Relaxed structures: AuGa2

In AuGa2, every Ga atom was replaced by Al, In or Sb. Each began in the structure of AuGa2, and the atoms and the lattice relaxed within its symmetry.

AuGa2 (Fm-3m), relaxed in optB86b-vdW (VASP):
{"group": "Fm-3m", "cell": {"a": 6.145}, "sites": [["Au", "4a", 0, 0, 0], ["Ga", "8c", 0.25, 0.25, 0.25]]}

AuSb2 (Fm-3m), unstable to distortion according to a learned potential, relaxed in optB86b-vdW (VASP):
{"group": "Fm-3m", "cell": {"a": 6.836}, "sites": [["Au", "4a", 0, 0, 0], ["Sb", "8c", 0.25, 0.25, 0.25]]}

AuSb2 (Fm-3m), unstable to distortion according to a learned potential, relaxed in r2SCAN+D3(BJ) (VASP):
{"group": "Fm-3m", "cell": {"a": 6.793}, "sites": [["Au", "4a", 0, 0, 0], ["Sb", "8c", 0.25, 0.25, 0.25]]}

AuAl2 (Fm-3m), held on the lattice of AuGa2, relaxed in r2SCAN+D3(BJ) (VASP):
{"group": "Fm-3m", "cell": {"a": 6.065}, "sites": [["Al", "8c", 0.25, 0.25, 0.25], ["Au", "4a", 0, 0, 0]]}
